Relaxed structures: Ga4AlSb5

A uniaxial stress strained Ga4AlSb5 along [0001]. Positive strain is tensile. Indices refer to the conventional cell of the ordered crystal (R3m). On the cubic axes of the simpler crystal in which Al and Ga aren't told apart, [0001] is of the type <111>. The atoms and the rest of the lattice relaxed, so that the only stress is the imposed one.

Ga4AlSb5 (Cm), -0.75% uniaxial strain along [0001], relaxed in r2SCAN (VASP):
{"group": "Cm", "cell": {"a": 7.541, "b": 4.354, "c": 17.761, "beta": 98.14}, "sites": [["Al", "2a", 0.4, 0, 0.2005], ["Ga", "2a", 0.1001, 0.5, 0.8002], ["Ga", "2a", 0.2003, 0, 0.6006], ["Ga", "2a", 0.3003, 0.5, 0.401], ["Ga", "2a", 0.5, 0.5, 0.9995], ["Sb", "2a", 0.0499, 0.5, 0.6497], ["Sb", "2a", 0.15, 0, 0.4501], ["Sb", "2a", 0.2499, 0.5, 0.2502], ["Sb", "2a", 0.3498, 0, 0.0489], ["Sb", "2a", 0.4498, 0.5, 0.8492]]}

Ga4AlSb5 (Cm), -0.75% uniaxial strain along [0001], relaxed in PBEsol (VASP) (doubtful: it relaxed to a cell whose proportions differ from the given one's by over 8%):
{"group": "Cm", "cell": {"a": 7.519, "b": 4.341, "c": 17.695, "beta": 98.14}, "sites": [["Al", "2a", 0.0998, 0.5, 0.7996], ["Ga", "2a", 0.0001, 0, 0.0006], ["Ga", "2a", 0.1996, 0, 0.5987], ["Ga", "2a", 0.2997, 0.5, 0.3993], ["Ga", "2a", 0.4002, 0, 0.1998], ["Sb", "2a", 0.0505, 0, 0.151], ["Sb", "2a", 0.1504, 0.5, 0.9514], ["Sb", "2a", 0.2498, 0, 0.7495], ["Sb", "2a", 0.3499, 0.5, 0.5498], ["Sb", "2a", 0.4501, 0, 0.3504]]}

Ga4AlSb5 (Cm), +0.75% uniaxial strain along [0001], relaxed in r2SCAN (VASP):
{"group": "Cm", "cell": {"a": 7.52, "b": 4.341, "c": 18.023, "beta": 97.99}, "sites": [["Al", "2a", 0.3998, 0, 0.2], ["Ga", "2a", 0.1, 0.5, 0.7996], ["Ga", "2a", 0.2001, 0, 0.6001], ["Ga", "2a", 0.3, 0.5, 0.4006], ["Ga", "2a", 0.4998, 0.5, 0.9989], ["Sb", "2a", 0.0501, 0.5, 0.6502], ["Sb", "2a", 0.15, 0, 0.4507], ["Sb", "2a", 0.2501, 0.5, 0.2509], ["Sb", "2a", 0.3499, 0, 0.0493], ["Sb", "2a", 0.45, 0.5, 0.8496]]}

Ga4AlSb5 (Cm), +0.75% uniaxial strain along [0001], relaxed in PBEsol (VASP) (doubtful: it relaxed to a cell whose proportions differ from the given one's by over 8%):
{"group": "Cm", "cell": {"a": 7.496, "b": 4.328, "c": 17.956, "beta": 98.0}, "sites": [["Al", "2a", 0.1, 0.5, 0.8001], ["Ga", "2a", 0.0004, 0, 0.0012], ["Ga", "2a", 0.1997, 0, 0.5992], ["Ga", "2a", 0.2999, 0.5, 0.3998], ["Ga", "2a", 0.4003, 0, 0.2004], ["Sb", "2a", 0.0503, 0, 0.1505], ["Sb", "2a", 0.1503, 0.5, 0.9509], ["Sb", "2a", 0.2496, 0, 0.7489], ["Sb", "2a", 0.3497, 0.5, 0.5492], ["Sb", "2a", 0.4499, 0, 0.3499]]}

Ga4AlSb5 (Cm), +1.5% uniaxial strain along [0001], relaxed in r2SCAN (VASP):
{"group": "Cm", "cell": {"a": 7.511, "b": 4.336, "c": 18.154, "beta": 97.92}, "sites": [["Al", "2a", 0.3997, 0, 0.1998], ["Ga", "2a", 0.1, 0.5, 0.7994], ["Ga", "2a", 0.2, 0, 0.5998], ["Ga", "2a", 0.2999, 0.5, 0.4004], ["Ga", "2a", 0.4998, 0.5, 0.9987], ["Sb", "2a", 0.0502, 0.5, 0.6504], ["Sb", "2a", 0.15, 0, 0.4509], ["Sb", "2a", 0.2501, 0.5, 0.2512], ["Sb", "2a", 0.35, 0, 0.0496], ["Sb", "2a", 0.4502, 0.5, 0.8498]]}

Ga4AlSb5 (Cm), +1.5% uniaxial strain along [0001], relaxed in PBEsol (VASP) (doubtful: it relaxed to a cell whose proportions differ from the given one's by over 8%):
{"group": "Cm", "cell": {"a": 7.486, "b": 4.322, "c": 18.087, "beta": 97.93}, "sites": [["Al", "2a", 0.1001, 0.5, 0.8003], ["Ga", "2a", 0.0005, 0, 0.0014], ["Ga", "2a", 0.1998, 0, 0.5994], ["Ga", "2a", 0.2999, 0.5, 0.4001], ["Ga", "2a", 0.4004, 0, 0.2006], ["Sb", "2a", 0.0502, 0, 0.1503], ["Sb", "2a", 0.1502, 0.5, 0.9507], ["Sb", "2a", 0.2495, 0, 0.7486], ["Sb", "2a", 0.3496, 0.5, 0.549], ["Sb", "2a", 0.4498, 0, 0.3496]]}

Ga4AlSb5 (Cm), +1.5% uniaxial strain along [0001], other dimensions held, relaxed in r2SCAN (VASP):
{"group": "Cm", "cell": {"a": 7.529, "b": 4.348, "c": 18.155, "beta": 97.94}, "sites": [["Al", "2a", 0.1002, 0.5, 0.8001], ["Ga", "2a", 0.0001, 0, 0.0012], ["Ga", "2a", 0.2002, 0, 0.5996], ["Ga", "2a", 0.3001, 0.5, 0.4001], ["Ga", "2a", 0.4, 0, 0.2005], ["Sb", "2a", 0.0499, 0, 0.1502], ["Sb", "2a", 0.1499, 0.5, 0.9504], ["Sb", "2a", 0.2498, 0, 0.7489], ["Sb", "2a", 0.35, 0.5, 0.5492], ["Sb", "2a", 0.4499, 0, 0.3497]]}

Ga4AlSb5 (Cm), +1.5% uniaxial strain along [0001], other dimensions held, relaxed in PBEsol (VASP) (doubtful: it relaxed to a cell whose proportions differ from the given one's by over 8%):
{"group": "Cm", "cell": {"a": 7.508, "b": 4.334, "c": 18.088, "beta": 97.95}, "sites": [["Al", "2a", 0.1, 0.5, 0.8002], ["Ga", "2a", 0.0004, 0, 0.0013], ["Ga", "2a", 0.1998, 0, 0.5993], ["Ga", "2a", 0.2999, 0.5, 0.4], ["Ga", "2a", 0.4003, 0, 0.2005], ["Sb", "2a", 0.0502, 0, 0.1503], ["Sb", "2a", 0.1502, 0.5, 0.9508], ["Sb", "2a", 0.2495, 0, 0.7487], ["Sb", "2a", 0.3497, 0.5, 0.5491], ["Sb", "2a", 0.4498, 0, 0.3497]]}
